Relaxed structures from a DFT study of In on Ta's site in LiTaO3 (R3c)

They can include metastable forms and reference structures, such as a clean host or a free molecule. Learned potentials proposed many of the starting structures, and made any amorphous part.

A periodic cell (InLi16O48Ta15, charge +2), relaxed in HSE06:
80
Lattice="5.1374 -8.8982 0 -5.1374 -8.8982 0 -5.1374 -2.9661 -9.201" pbc="T T T"
Li -2.685 -16.361 -9.168
Li -7.63 -16.206 -9.143
Li -5.158 -11.846 -9.123
O -0.532 -12.591 -8.551
Ta -2.612 -10.223 -8.618
Ta -5.212 -6.282 -8.608
Ta -5.098 -14.826 -8.433
Ta -7.702 -10.406 -8.412
O -1.541 -12.032 -7.756
O -4.087 -16.151 -7.494
O -6.755 -15.059 -7.477
O -6.622 -11.693 -7.472
O -4.082 -10.653 -7.475
O -7.035 -8.866 -7.455
O -1.9 -8.882 -7.476
O -4.12 -7.294 -7.47
O -4.142 -19.507 -7.439
O -1.556 -15.049 -7.427
O -4.456 -13.332 -7.446
Li -5.1 -17.836 -6.988
Li -5.114 -8.987 -6.838
Li -2.522 -13.488 -6.736
Li -7.414 -13.324 -6.639
Ta -5.04 -11.882 -6.157
Ta -2.565 -16.35 -6.138
Ta -2.543 -7.39 -6.134
In 0.01 -11.778 -6.016
O -3.579 -17.656 -5.18
O -3.195 -14.814 -5.184
O -1.028 -13.292 -5.16
O -5.699 -10.341 -5.189
O -3.543 -8.7 -5.151
O -3.185 -5.866 -5.214
O -3.295 -3.217 -5.175
O -6.054 -13.161 -5.134
O -3.449 -12.066 -5.138
O -0.832 -10.171 -5.146
O -6.074 -7.643 -5.123
O -0.909 -7.521 -5.14
Li -7.646 -10.384 -4.884
Li -5.072 -14.764 -4.628
Li 0.015 -14.813 -4.582
Li -2.622 -10.382 -4.505
Ta -0.116 -8.901 -3.959
Ta -2.482 -13.379 -3.862
Ta -5.111 -8.89 -3.89
Ta -2.557 -4.374 -3.84
O -1.53 -14.682 -2.85
O -4.192 -13.602 -2.898
O 0.955 -13.561 -2.874
O 0.933 -10.263 -2.919
O 0.718 -7.418 -2.88
O -1.55 -5.815 -2.906
O -1.576 -18.056 -2.814
Li -5.07 -11.894 -2.825
O -1.967 -11.839 -2.808
O -4.133 -10.189 -2.82
O -1.624 -9.09 -2.806
O -4.505 -7.432 -2.788
O -1.874 -2.942 -2.764
Li -2.48 -16.336 -2.429
Li -0.073 -11.913 -2.199
Li -2.581 -7.423 -2.179
Ta 2.356 -10.337 -1.694
Ta -0.016 -6.078 -1.745
Ta 0.037 -14.785 -1.547
Ta -2.536 -10.376 -1.522
Li -5.039 -8.742 -1.034
O 1.914 -8.816 -0.661
O -1.004 -16.123 -0.603
O -0.614 -13.282 -0.575
O 1.56 -11.683 -0.585
O -3.16 -8.827 -0.591
O -0.97 -7.242 -0.587
O -3.496 -6.16 -0.553
O 1.626 -6.059 -0.553
O -0.735 -4.494 -0.604
O -0.923 -10.603 -0.543
O -3.632 -11.568 -0.396
O -1.012 -1.629 -0.36

A periodic cell (InLi16O48Ta15, charge +1, net moment 1 μB), relaxed in HSE06:
80
Lattice="5.1374 -8.8982 0 -5.1374 -8.8982 0 -5.1374 -2.9661 -9.201" pbc="T T T"
Li -7.686 -16.282 -9.169
Li -5.131 -11.91 -9.199
Ta -5.121 -14.852 -8.508
Ta -2.612 -10.384 -8.489
Ta -7.675 -10.346 -8.467
Ta -5.112 -5.917 -8.505
O -6.77 -15.073 -7.554
O -1.824 -11.842 -7.621
O -4.437 -4.386 -7.612
O -4.149 -19.258 -7.546
O -4.085 -16.077 -7.487
O -1.6 -15.002 -7.536
O -4.575 -13.287 -7.521
O -4.259 -10.576 -7.524
O -1.949 -8.889 -7.481
O -6.997 -8.8 -7.534
O -4.114 -7.222 -7.519
O -6.752 -11.683 -7.448
Li -7.672 -13.408 -7.187
Li -2.72 -13.438 -7.02
Li -5.108 -8.868 -6.881
Li -5.112 -17.694 -6.848
In -0.134 -11.699 -6.532
Ta -2.487 -16.311 -6.205
Ta -5.136 -11.847 -6.181
Ta -2.552 -7.405 -6.2
O -3.53 -17.53 -5.199
O -3.01 -14.684 -5.247
O -6.2 -13.119 -5.191
O -3.477 -12.099 -5.222
O -5.751 -10.321 -5.208
O -0.668 -10.186 -5.22
O -3.542 -8.691 -5.197
O -6.011 -7.634 -5.219
O -0.92 -7.534 -5.231
O -3.2 -5.817 -5.235
O -0.639 -13.2 -4.956
Li -5.022 -14.895 -4.598
Li -2.526 -10.382 -4.595
Li -5.036 -6.113 -4.527
Li -2.454 -19.036 -4.417
O 0.336 -12.44 -4.411
Ta -5.092 -8.92 -3.875
Ta -0.043 -8.906 -3.933
Ta -2.643 -13.343 -3.804
Ta -2.476 -4.611 -3.81
O -2.068 -2.906 -3.051
O 1.017 -10.157 -2.951
O 0.64 -7.295 -2.957
O -1.618 -18.017 -2.94
O -1.563 -14.617 -2.859
O -4.248 -13.526 -2.914
O -1.925 -11.796 -2.946
O -4.115 -10.21 -2.899
O -1.63 -9.073 -2.889
O -4.52 -7.384 -2.897
O -1.546 -5.839 -2.864
O 1.063 -13.676 -2.765
Li -2.589 -16.348 -2.36
Li 0.023 -11.85 -2.421
Li -2.599 -7.469 -2.198
Li -0.029 -2.948 -2.229
Ta -2.533 -10.377 -1.59
Ta 2.539 -10.366 -1.603
Ta -0.005 -14.872 -1.52
Ta 0.057 -5.996 -1.535
O 1.899 -8.825 -0.693
O -0.93 -1.74 -0.709
O -0.982 -16.196 -0.567
O -0.62 -13.335 -0.574
O -3.542 -11.686 -0.633
O 1.574 -11.68 -0.618
O -0.909 -10.606 -0.624
O -3.147 -8.843 -0.61
O -0.94 -7.268 -0.581
O -3.454 -6.163 -0.627
O 1.694 -6.114 -0.62
O -0.598 -4.414 -0.65
Li -5.096 -8.978 -0.257
Li -2.517 -4.442 -0.036

A periodic cell (InLi16O48Ta15), relaxed in HSE06:
80
Lattice="5.1374 -8.8982 0 -5.1374 -8.8982 0 -5.1374 -2.9661 -9.201" pbc="T T T"
Li -5.148 -11.88 -9.155
Li -2.575 -7.408 -9.158
Ta -5.135 -14.847 -8.508
Ta -7.69 -10.36 -8.453
Ta -2.615 -10.4 -8.488
Ta -5.103 -5.916 -8.523
O -4.44 -4.386 -7.672
O -1.599 -15.024 -7.562
O -1.819 -11.84 -7.596
O -4.16 -19.274 -7.525
O -4.087 -16.074 -7.479
O -6.779 -15.069 -7.54
O -4.566 -13.305 -7.492
O -6.749 -11.694 -7.453
O -4.273 -10.59 -7.522
O -1.953 -8.899 -7.49
O -6.992 -8.816 -7.517
O -4.115 -7.236 -7.539
Li -7.69 -13.407 -7.096
Li -2.69 -13.446 -6.991
Li -5.103 -8.884 -6.872
Li -5.12 -17.7 -6.843
In -0.134 -11.715 -6.459
Ta -2.483 -16.309 -6.213
Ta -5.137 -11.863 -6.165
Ta -2.559 -7.42 -6.201
O -2.936 -14.657 -5.262
O -3.538 -17.517 -5.201
O -6.244 -13.108 -5.197
O -3.477 -12.095 -5.209
O -5.761 -10.336 -5.193
O -0.73 -10.137 -5.205
O -3.553 -8.713 -5.203
O -6.012 -7.646 -5.212
O -0.919 -7.507 -5.235
O -3.203 -5.886 -5.221
O -0.457 -13.229 -4.927
O 0.788 -12.41 -4.7
Li -2.56 -10.377 -4.592
Li -5.047 -6.104 -4.494
Li 0.026 -5.916 -4.536
Li -2.487 -19.05 -4.42
Ta -5.102 -8.919 -3.866
Ta -0.068 -8.886 -3.945
Ta -2.568 -13.343 -3.805
Ta -2.6 -4.559 -3.835
O -1.869 -11.78 -2.953
O 1.006 -10.131 -2.958
O 0.631 -7.272 -2.968
O -2.094 -2.891 -3.047
O -1.626 -18.013 -2.929
O -4.186 -13.52 -2.934
O -4.105 -10.222 -2.91
O -1.637 -9.041 -2.864
O -4.526 -7.404 -2.872
O -1.569 -5.778 -2.888
O -1.585 -14.647 -2.821
Li 0.11 -11.898 -2.793
O 1.018 -13.711 -2.708
Li 2.532 -7.436 -2.326
Li -0.036 -2.959 -2.259
Li -2.594 -7.42 -2.193
Ta -2.518 -10.369 -1.584
Ta 2.518 -10.366 -1.599
Ta 0.027 -5.987 -1.565
Ta -0.015 -14.871 -1.489
O -3.535 -11.698 -0.659
O 1.871 -8.839 -0.677
O -0.608 -4.398 -0.687
O -0.945 -1.734 -0.717
O -0.999 -16.23 -0.556
O 1.564 -11.686 -0.612
O -0.926 -10.581 -0.577
O -3.162 -8.85 -0.6
O -0.965 -7.251 -0.593
O -3.474 -6.168 -0.584
O 1.661 -6.13 -0.621
O -0.65 -13.367 -0.516
Li -5.108 -8.99 -0.19
Li -2.521 -4.438 -0.039

A periodic cell (InLi16O48Ta15, charge -1, net moment 1 μB), relaxed in HSE06:
80
Lattice="5.1374 -8.8982 0 -5.1374 -8.8982 0 -5.1374 -2.9661 -9.201" pbc="T T T"
Li -7.653 -7.422 -9.181
Li -2.561 -7.422 -9.185
Li -5.117 -2.985 -9.132
Ta -5.123 -14.843 -8.486
Ta -7.722 -10.361 -8.483
Ta -2.578 -10.397 -8.469
Ta -5.122 -5.942 -8.478
O -4.223 -19.401 -7.615
O -1.69 -11.778 -7.62
O -4.408 -4.459 -7.586
O -4.131 -16.142 -7.517
O -6.771 -15.079 -7.542
O -1.63 -15.05 -7.521
O -4.539 -13.301 -7.514
O -6.749 -11.688 -7.489
O -4.241 -10.59 -7.529
O -1.943 -8.876 -7.492
O -7.061 -8.837 -7.525
O -4.124 -7.265 -7.511
Li -7.686 -13.411 -6.97
Li -2.57 -13.385 -6.859
Li -5.149 -8.885 -6.9
Li -0.008 -8.935 -6.844
In -0.064 -11.868 -6.265
Ta -2.569 -16.313 -6.177
Ta -5.15 -11.849 -6.191
Ta -2.554 -7.404 -6.171
O -3.561 -17.616 -5.212
O -3.241 -14.803 -5.233
O -1.073 -13.302 -5.164
O -6.208 -13.139 -5.221
O -3.545 -12.083 -5.205
O -5.758 -10.312 -5.222
O -0.706 -10.223 -5.171
O -3.562 -8.705 -5.199
O -6.069 -7.626 -5.207
O -0.934 -7.576 -5.198
O -3.198 -5.838 -5.249
O -3.355 -3.008 -5.103
Li -2.561 -10.387 -4.575
Li -5.131 -5.912 -4.618
Li -2.496 -19.146 -4.515
Li 0.057 -5.96 -4.522
Ta -2.512 -13.362 -3.911
Ta -0.028 -8.96 -3.909
Ta -5.116 -8.892 -3.882
Ta -2.514 -4.513 -3.805
O -4.237 -13.605 -2.951
O 0.926 -13.536 -2.955
O -1.63 -18.034 -2.937
O -1.586 -14.68 -2.865
O -1.954 -11.822 -2.917
O -4.129 -10.199 -2.912
O 1.033 -10.248 -2.941
O -1.628 -9.105 -2.87
O -4.498 -7.361 -2.922
O 0.636 -7.386 -2.911
O -1.572 -5.828 -2.899
O -1.905 -2.981 -2.849
Li -0.009 -11.87 -2.278
Li 2.54 -7.441 -2.288
Li 0.04 -3.025 -2.25
Li -2.546 -7.448 -2.208
Ta -0.007 -14.851 -1.579
Ta -2.565 -10.385 -1.581
Ta 2.581 -10.388 -1.574
Ta 0.061 -5.958 -1.593
O 1.921 -8.843 -0.67
O -3.474 -6.124 -0.662
O -0.987 -16.14 -0.606
O -0.613 -13.301 -0.629
O -3.564 -11.713 -0.638
O 1.573 -11.685 -0.599
O -0.925 -10.608 -0.618
O -3.188 -8.85 -0.631
O -0.987 -7.242 -0.615
O 1.673 -6.143 -0.623
O -0.601 -4.42 -0.63
O -0.927 -1.703 -0.62
Li -0.013 -8.893 -0.023

A periodic cell (InLi16O48Ta15, charge -2), relaxed in HSE06:
80
Lattice="5.1374 -8.8982 0 -5.1374 -8.8982 0 -5.1374 -2.9661 -9.201" pbc="T T T"
Li -5.148 -11.831 -9.196
Li -7.664 -7.419 -9.193
Li -2.586 -7.447 -9.196
Li 0 -11.861 -9.065
Ta -5.138 -14.833 -8.479
Ta -7.706 -10.37 -8.476
Ta -2.578 -10.387 -8.475
Ta -5.124 -5.937 -8.477
O -4.199 -19.401 -7.599
O -1.643 -11.733 -7.6
O -4.423 -4.459 -7.598
O -4.138 -16.142 -7.516
O -1.635 -15.054 -7.519
O -6.771 -15.037 -7.518
O -4.497 -13.304 -7.523
O -6.694 -11.685 -7.514
O -4.223 -10.588 -7.523
O -7.056 -8.839 -7.527
O -1.939 -8.848 -7.524
O -4.127 -7.264 -7.521
Li -5.138 -8.898 -6.906
Li -2.508 -13.346 -6.849
Li -0.024 -8.946 -6.845
Li -2.595 -4.406 -6.843
Ta -2.584 -16.311 -6.175
Ta -5.129 -11.884 -6.175
In 0.002 -11.865 -6.188
Ta -2.557 -7.405 -6.174
O -3.563 -17.633 -5.218
O -3.244 -14.819 -5.213
O -1.081 -13.329 -5.176
O -6.091 -13.197 -5.21
O -3.498 -12.066 -5.214
O -5.754 -10.339 -5.216
O -0.723 -10.201 -5.169
O -3.571 -8.714 -5.21
O -6.077 -7.635 -5.211
O -0.936 -7.578 -5.208
O -3.206 -5.89 -5.221
O -3.332 -3.17 -5.169
Li 0.001 -14.826 -4.59
Li -2.559 -10.376 -4.582
Li -2.566 -1.488 -4.588
Li 0.005 -5.931 -4.509
Ta -2.507 -13.35 -3.904
Ta -5.139 -8.901 -3.89
Ta -0.03 -8.949 -3.903
Ta -2.593 -4.394 -3.9
O -1.631 -18.015 -2.921
O -1.583 -14.672 -2.862
O -4.207 -13.573 -2.937
O 0.924 -13.556 -2.917
O -1.927 -11.813 -2.916
O -4.128 -10.201 -2.919
O 1.01 -10.22 -2.913
O -1.64 -9.088 -2.864
O -4.509 -7.369 -2.925
O 0.63 -7.368 -2.934
O -1.555 -5.762 -2.934
O -1.903 -2.931 -2.865
Li 0.002 -11.867 -2.281
Li -2.539 -7.375 -2.253
Li 2.522 -7.409 -2.25
Li 0.025 -3.007 -2.253
Ta -0.001 -14.843 -1.578
Ta -2.571 -10.375 -1.578
Ta 2.578 -10.382 -1.577
Ta 0.001 -5.932 -1.635
O -3.571 -11.714 -0.651
O 1.923 -8.843 -0.654
O -3.479 -6.133 -0.651
O -0.992 -16.14 -0.611
O -0.619 -13.301 -0.614
O 1.565 -11.686 -0.608
O -0.934 -10.599 -0.607
O -3.203 -8.863 -0.611
O -1.011 -7.237 -0.642
O 1.636 -6.159 -0.64
O -0.619 -4.405 -0.639
O -0.936 -1.69 -0.607

A periodic cell (InLi16O48Ta15, charge -1, net moment 1 μB), relaxed in HSE06:
80
Lattice="5.1374 -8.8982 0 -5.1374 -8.8982 0 -5.1374 -2.9661 -9.201" pbc="T T T"
Li -5.136 -11.868 -9.184
Li -2.591 -7.454 -9.188
Li -0.014 -11.872 -9.111
Ta -5.157 -14.845 -8.489
Ta -7.708 -10.372 -8.477
Ta -2.582 -10.388 -8.48
Ta -5.108 -5.93 -8.478
O -4.214 -19.349 -7.623
O -1.647 -11.742 -7.589
O -4.418 -4.438 -7.607
O -4.12 -16.111 -7.502
O -6.776 -15.04 -7.52
O -1.614 -15.009 -7.498
O -4.526 -13.289 -7.545
O -6.713 -11.673 -7.488
O -4.221 -10.591 -7.516
O -1.937 -8.85 -7.53
O -7.051 -8.824 -7.534
O -4.124 -7.261 -7.518
Li -2.632 -13.342 -7.049
Li -5.122 -8.9 -6.904
Li -0.024 -8.896 -6.847
Li -2.594 -4.422 -6.838
In 0.039 -11.805 -6.257
Ta -2.546 -16.318 -6.191
Ta -5.125 -11.887 -6.177
Ta -2.562 -7.419 -6.176
O -3.552 -17.593 -5.21
O -3.134 -14.752 -5.221
O -6.082 -13.197 -5.197
O -3.462 -12.097 -5.234
O -5.749 -10.35 -5.21
O -0.699 -10.21 -5.166
O -3.563 -8.725 -5.205
O -6.054 -7.651 -5.221
O -0.925 -7.585 -5.222
O -3.186 -5.898 -5.218
O -3.35 -3.175 -5.172
O -0.925 -13.389 -5.098
Li -2.546 -10.394 -4.605
Li 2.565 -10.386 -4.581
Li -5.044 -6.06 -4.539
Li -0.019 -5.961 -4.53
Ta -5.142 -8.925 -3.888
Ta -0.033 -8.938 -3.902
Ta -2.599 -4.395 -3.905
Ta -2.64 -13.363 -3.816
O -1.91 -11.822 -2.953
O -1.631 -18.019 -2.922
O 0.894 -13.56 -2.943
O -4.255 -13.519 -2.903
O -4.125 -10.214 -2.916
O 1.012 -10.201 -2.913
O -1.641 -9.083 -2.867
O -4.528 -7.365 -2.938
O 0.624 -7.329 -2.949
O -1.568 -5.758 -2.914
O -1.919 -2.933 -2.867
O -1.627 -14.651 -2.841
Li 0.004 -11.859 -2.278
Li -2.569 -7.381 -2.281
Li 2.511 -7.419 -2.247
Li -0.027 -2.969 -2.203
Ta -0.003 -14.846 -1.582
Ta -2.569 -10.37 -1.584
Ta 2.568 -10.384 -1.579
Ta -0.045 -5.967 -1.595
O -3.567 -11.719 -0.659
O -3.477 -6.138 -0.666
O -1.002 -16.14 -0.62
O -0.62 -13.307 -0.608
O 1.561 -11.685 -0.608
O -0.934 -10.608 -0.623
O -3.197 -8.867 -0.608
O 1.922 -8.845 -0.647
O -1.011 -7.273 -0.625
O 1.617 -6.16 -0.634
O -0.63 -4.417 -0.618
O -0.933 -1.701 -0.62
Li -2.542 -4.441 -0.007

A periodic cell (InLi16O48Ta15, charge +4, net moment 2 μB), relaxed in HSE06:
80
Lattice="5.1374 -8.8982 0 -5.1374 -8.8982 0 -5.1374 -2.9661 -9.201" pbc="T T T"
Li -7.711 -16.269 -9.184
Ta -5.157 -14.842 -8.504
Ta -2.632 -10.407 -8.482
Ta -7.713 -10.342 -8.478
Ta -5.147 -5.936 -8.471
O -4.237 -19.158 -7.618
O -4.605 -13.24 -7.592
O -1.837 -11.848 -7.585
O -4.102 -16.025 -7.459
O -6.776 -15.123 -7.53
O -1.615 -15 -7.486
O -4.3 -10.537 -7.529
O -1.939 -8.955 -7.456
O -7.053 -8.788 -7.549
O -4.12 -7.25 -7.496
O -4.448 -4.434 -7.547
O -6.845 -11.655 -7.376
Li -7.684 -13.428 -7.337
Li -2.747 -13.455 -7.039
Li -5.117 -17.575 -6.943
Li -5.163 -8.833 -6.894
In -0.078 -11.687 -6.619
Ta -5.1 -11.777 -6.265
Ta -2.508 -16.33 -6.203
Ta -2.606 -7.466 -6.198
O -0.918 -7.715 -5.254
O -3.594 -17.546 -5.204
O -3.012 -14.68 -5.222
O -5.968 -13.291 -5.249
O -3.485 -12.104 -5.229
O -5.789 -10.378 -5.175
O -3.589 -8.735 -5.189
O -6.033 -7.679 -5.231
O -0.797 -10.39 -5.096
O -3.134 -5.896 -5.147
Li -4.943 -15.008 -5.032
O 1.201 -12.327 -4.867
Li -2.672 -10.403 -4.511
Li -5.026 -6.256 -4.522
Li -2.538 -19.072 -4.446
O 0.318 -12.807 -4.028
Ta -2.139 -4.611 -3.962
Ta -5.153 -8.935 -3.881
Ta -2.787 -13.324 -3.775
Ta -0.004 -8.784 -3.806
O 0.963 -13.438 -3.051
O -1.496 -14.524 -2.975
O -1.962 -11.781 -2.983
O 0.989 -10.214 -2.988
O -1.972 -2.994 -3.002
O -1.658 -18.046 -2.93
O -4.139 -10.199 -2.891
O -1.617 -9.059 -2.852
O -4.572 -7.332 -2.94
O 0.681 -7.297 -2.906
O -4.323 -13.496 -2.836
O -1.549 -5.888 -2.825
Li 2.554 -7.469 -2.329
Li -2.667 -7.442 -2.252
Li -0.053 -2.901 -2.168
Li -0.134 -11.629 -2.111
Ta -2.601 -10.359 -1.579
Ta 2.52 -10.397 -1.598
Ta -0.105 -14.922 -1.51
Ta 0.003 -5.977 -1.449
O 1.509 -11.713 -0.666
O 1.885 -8.86 -0.682
O -3.506 -6.11 -0.742
O -0.969 -1.764 -0.672
O -1.038 -16.225 -0.608
O -0.638 -13.328 -0.621
O -3.585 -11.677 -0.615
O -0.964 -10.617 -0.625
O -3.206 -8.831 -0.6
O 1.686 -6.123 -0.612
O -0.644 -4.438 -0.574
O -0.967 -7.289 -0.536
Li -5.145 -9.003 -0.348
Li -0.006 -8.986 -0.076
Li 2.551 -13.335 -0.038

A periodic cell (InLi16O48Ta15, charge +3, net moment 1 μB), relaxed in HSE06:
80
Lattice="5.1374 -8.8982 0 -5.1374 -8.8982 0 -5.1374 -2.9661 -9.201" pbc="T T T"
Li -2.571 -7.391 -9.178
Ta -5.16 -14.849 -8.516
Ta -2.595 -10.424 -8.474
Ta -7.719 -10.339 -8.491
Ta -5.135 -5.936 -8.474
O -4.236 -19.19 -7.619
O -4.614 -13.256 -7.58
O -4.413 -4.447 -7.576
O -4.098 -16.038 -7.477
O -6.775 -15.121 -7.537
O -1.604 -14.993 -7.481
O -1.76 -11.826 -7.549
O -4.273 -10.562 -7.524
O -1.924 -8.947 -7.481
O -7.051 -8.789 -7.549
O -4.122 -7.266 -7.512
O -6.836 -11.653 -7.405
Li -7.669 -13.432 -7.276
Li -2.735 -13.433 -7.05
Li -5.115 -17.597 -6.948
Li -5.153 -8.849 -6.9
In 0.012 -11.732 -6.533
Ta -5.123 -11.785 -6.26
Ta -2.513 -16.329 -6.201
Ta -2.609 -7.47 -6.196
O -0.912 -7.725 -5.264
O -3.587 -17.563 -5.209
O -3.038 -14.685 -5.23
O -6.065 -13.238 -5.247
O -3.506 -12.113 -5.235
O -5.802 -10.359 -5.198
O -3.593 -8.757 -5.206
O -6.033 -7.64 -5.228
O -3.122 -5.945 -5.159
O -0.804 -10.373 -5.088
Li -5.007 -14.965 -4.986
O 1.261 -12.29 -4.872
Li -2.683 -10.408 -4.524
Li -5.007 -6.169 -4.498
Li 2.559 -10.236 -4.441
O 0.233 -12.872 -4.071
Ta -5.163 -8.926 -3.888
Ta -2.249 -4.559 -3.936
Ta -2.788 -13.332 -3.777
Ta -0.003 -8.786 -3.808
O -1.542 -14.544 -2.953
O 0.947 -13.498 -3.014
O -1.994 -11.772 -2.998
O 0.991 -10.186 -2.958
O -1.933 -2.963 -2.957
O -1.664 -18.032 -2.935
O -4.149 -10.188 -2.895
O -1.618 -9.051 -2.857
O -4.572 -7.348 -2.939
O 0.665 -7.288 -2.912
O -4.322 -13.496 -2.846
O -1.578 -5.847 -2.833
Li 2.549 -7.464 -2.302
Li -2.664 -7.428 -2.269
Li -0.094 -11.711 -2.225
Li -0.055 -2.899 -2.176
Ta -2.595 -10.366 -1.587
Ta 2.541 -10.402 -1.594
Ta -0.083 -14.896 -1.542
Ta -0.003 -5.968 -1.462
O -0.952 -10.627 -0.65
O 1.911 -8.858 -0.661
O -3.501 -6.111 -0.73
O -0.952 -1.743 -0.657
O -1.031 -16.199 -0.623
O -0.642 -13.323 -0.627
O -3.577 -11.69 -0.631
O 1.533 -11.704 -0.645
O -3.198 -8.834 -0.605
O 1.661 -6.129 -0.602
O -0.647 -4.427 -0.584
O -0.971 -7.284 -0.55
Li -5.135 -8.978 -0.275
Li 0.007 -8.983 -0.078
Li 2.561 -13.332 -0.035

A periodic cell (InLi16O48Ta15, charge +2), relaxed in DD-RSH-CAM:
80
Lattice="5.1374 -8.8982 0 -5.1374 -8.8982 0 -5.1374 -2.9661 -9.201" pbc="T T T"
Li -2.693 -16.367 -9.182
Li -7.619 -16.208 -9.148
Li -5.169 -11.844 -9.134
O -0.546 -12.584 -8.56
Ta -2.615 -10.23 -8.624
Ta -5.205 -6.286 -8.607
Ta -5.097 -14.825 -8.433
Ta -7.704 -10.407 -8.416
O -1.529 -12.027 -7.758
O -4.073 -16.135 -7.497
O -6.739 -15.082 -7.474
O -6.615 -11.674 -7.469
O -4.073 -10.666 -7.475
O -7.052 -8.867 -7.451
O -1.917 -8.892 -7.474
O -4.112 -7.281 -7.473
O -4.132 -19.512 -7.439
O -1.533 -15.065 -7.418
O -4.477 -13.334 -7.442
Li -5.1 -17.836 -7.005
Li -5.118 -8.988 -6.842
Li -2.512 -13.495 -6.748
Li -7.391 -13.324 -6.637
Ta -5.037 -11.879 -6.16
Ta -2.568 -16.348 -6.134
Ta -2.539 -7.392 -6.132
In 0.013 -11.773 -6.018
O -3.584 -17.641 -5.179
O -3.18 -14.813 -5.185
O -1.036 -13.272 -5.152
O -5.685 -10.341 -5.185
O -3.166 -5.869 -5.219
O -3.304 -3.228 -5.165
O -6.059 -13.145 -5.137
O -3.46 -12.076 -5.135
O -0.814 -10.175 -5.132
O -3.551 -8.684 -5.145
O -6.087 -7.66 -5.115
O -0.92 -7.536 -5.133
Li -7.647 -10.388 -4.91
Li -5.072 -14.759 -4.645
Li 0.008 -14.805 -4.6
Li -2.615 -10.382 -4.521
Ta -0.113 -8.902 -3.956
Ta -2.485 -13.376 -3.865
Ta -5.109 -8.891 -3.886
Ta -2.559 -4.377 -3.846
O -1.526 -14.666 -2.85
O -4.187 -13.613 -2.898
O 0.965 -13.578 -2.872
O 0.944 -10.242 -2.908
O 0.701 -7.416 -2.876
O -1.544 -5.797 -2.9
O -1.561 -18.066 -2.8
Li -5.074 -11.898 -2.843
O -1.984 -11.844 -2.804
O -4.13 -10.183 -2.821
O -1.614 -9.107 -2.801
O -4.521 -7.441 -2.777
O -1.89 -2.944 -2.763
Li -2.478 -16.334 -2.444
Li -0.077 -11.912 -2.204
Li -2.582 -7.428 -2.183
Ta 2.358 -10.33 -1.695
Ta -0.022 -6.076 -1.746
Ta 0.036 -14.789 -1.552
Ta -2.542 -10.376 -1.523
Li -5.032 -8.724 -1.015
O 1.926 -8.818 -0.66
O -1.014 -16.106 -0.602
O -0.594 -13.286 -0.574
O 1.554 -11.664 -0.584
O -3.146 -8.83 -0.593
O -0.98 -7.226 -0.587
O -3.508 -6.172 -0.55
O -0.723 -4.493 -0.594
O -0.94 -10.622 -0.538
O 1.614 -6.074 -0.547
O -3.647 -11.561 -0.398
O -1.029 -1.631 -0.321

A periodic cell (InLi16O48Ta15, charge +1, net moment 1 μB), relaxed in DD-RSH-CAM:
80
Lattice="5.1374 -8.8982 0 -5.1374 -8.8982 0 -5.1374 -2.9661 -9.201" pbc="T T T"
Li -7.68 -16.276 -9.177
Ta -5.117 -14.851 -8.507
Ta -2.611 -10.381 -8.487
Ta -7.667 -10.339 -8.469
Ta -5.112 -5.92 -8.503
O -6.76 -15.087 -7.553
O -1.823 -11.825 -7.615
O -4.446 -4.389 -7.612
O -4.135 -19.256 -7.546
O -4.076 -16.063 -7.487
O -1.592 -15.012 -7.535
O -4.588 -13.291 -7.518
O -4.247 -10.59 -7.525
O -1.969 -8.888 -7.476
O -7.007 -8.799 -7.529
O -4.108 -7.204 -7.514
O -6.75 -11.67 -7.446
Li -7.67 -13.406 -7.229
Li -2.725 -13.427 -7.041
Li -5.102 -17.69 -6.855
Li -5.106 -8.875 -6.891
In -0.127 -11.69 -6.556
Ta -2.484 -16.306 -6.204
Ta -5.139 -11.855 -6.182
Ta -2.553 -7.402 -6.202
O -3.534 -17.509 -5.197
O -2.998 -14.689 -5.24
O -6.202 -13.107 -5.185
O -3.498 -12.113 -5.209
O -5.733 -10.323 -5.212
O -0.648 -10.183 -5.223
O -3.548 -8.672 -5.193
O -6.022 -7.64 -5.214
O -0.932 -7.545 -5.227
O -3.186 -5.815 -5.227
O -0.698 -13.163 -4.958
Li -5.022 -14.927 -4.588
Li -2.518 -10.385 -4.606
Li -5.033 -6.106 -4.524
Li -2.442 -19.021 -4.415
O 0.24 -12.397 -4.418
Ta -5.09 -8.921 -3.884
Ta -0.038 -8.907 -3.935
Ta -2.656 -13.352 -3.798
Ta -2.455 -4.629 -3.789
O 1.028 -10.15 -2.959
O -2.081 -2.923 -3.033
O -1.608 -18.044 -2.946
O -1.558 -14.6 -2.854
O -4.247 -13.542 -2.901
O -1.958 -11.799 -2.94
O -4.108 -10.191 -2.892
O -1.618 -9.093 -2.889
O -4.544 -7.399 -2.882
O 0.633 -7.306 -2.948
O -1.523 -5.847 -2.856
O 1.07 -13.708 -2.801
Li -2.58 -16.359 -2.363
Li 0.01 -11.854 -2.429
Li -2.599 -7.481 -2.194
Li -0.015 -2.946 -2.209
Ta -2.529 -10.376 -1.585
Ta 2.539 -10.368 -1.605
Ta 0.002 -14.867 -1.526
Ta 0.062 -6.001 -1.527
O 1.92 -8.83 -0.694
O -0.938 -1.752 -0.708
O -0.983 -16.173 -0.563
O -0.595 -13.331 -0.577
O -3.552 -11.665 -0.629
O 1.568 -11.663 -0.614
O -0.92 -10.619 -0.616
O -3.13 -8.84 -0.611
O -0.941 -7.257 -0.573
O -3.462 -6.176 -0.625
O 1.689 -6.123 -0.614
O -0.581 -4.422 -0.639
Li -5.095 -8.974 -0.313
Li 0.011 -8.946 -0.003
Li -2.514 -4.442 -0.042
